Trigonal TiW3S4Se4 from first principles

This crystal was built from TiMo3S4Se4 (P3m1; itself made from MoS2 by substitution) by replacing Mo by W.

How was it computed?
Structure relaxed by r2SCAN+D3(BJ) in our DFT code. Relaxed separately: rVV10 (our DFT code).

Computing times, on virtual CPUs of a shared AMD EPYC server
Method | k-points | One run
r2SCAN+D3(BJ) (our DFT code) | 11×11×1 | 49 s on 1 CPU
r2SCAN+D3(BJ) (VASP) | 11×11×1 | not given
rVV10 (our DFT code) | 11×11×1 | 28 s on 1 CPU
HSE06+D3(BJ) (our DFT code) | 10×10×1 | 91 s on 4 CPUs
HISS (our DFT code) | 10×10×1 | 1.8 min on 4 CPUs
PBEsol+DMFT (w2dynamics) | 12×12×2 | not given
One run is the wall time to compute the 12-atom cell from scratch, at fixed geometry with those k-points, plus any analysis of its bands, orbitals and charges, which differs between methods. DMFT's k-points and times are for primitive cells, which can have fewer atoms, and one run covers its bands and all the iterations of its loop.

The formation energy's elemental references include the S8 molecule. The density of states is a broadened average over interpolated bands, and can be 20% or more from the value at the Fermi level itself.

Where are the atoms?
The crystal is trigonal (P3m1). Its primitive cell in extended XYZ format, in Å:
12
Lattice="3.2672 0 0 -1.6336 2.8295 0 0 0 25.3218" pbc="T T T"
S 1.634 0.943 7.891
S 0 1.886 1.553
S 1.634 0.943 20.57
S 0 1.886 17.52
Ti 0 1.886 22.029
Se 0 1.886 4.751
Se 1.634 0.943 11.092
Se 1.634 0.943 23.727
Se 0 1.886 14.321
W 1.634 0.943 3.066
W 0 1.886 9.406
W 1.634 0.943 16.006

What does the calculation predict?
Property | Method and value
Formation energy (eV/atom) | r2SCAN+D3(BJ) gives −0.911, rVV10 gives −0.774
Volume per atom (Å³) | r2SCAN+D3(BJ) gives 19.51, rVV10 gives 20.24
Density of states within 0.4 eV of E_F (states/eV per atom) | r2SCAN+D3(BJ) gives 0.13, rVV10 gives 0.16

It has no band gap in r2SCAN+D3(BJ), and the states at the Fermi level are mainly Ti d. The tight-binding model GFN1-xTB disagrees on the volume per atom, giving 17.79 Å³. Dynamical mean-field theory (PBEsol+DMFT in w2dynamics; U = 3.7 eV and J = 0.57 eV on Ti d; a static U of 3 eV on S p and 3 eV on Se p) describes the paramagnet at 600 K. Such results depend on U and J, and some true Mott insulators stay metals. The paramagnet is a Fermi liquid. It has a mass enhancement of 1.1 and no large unscreened d moment.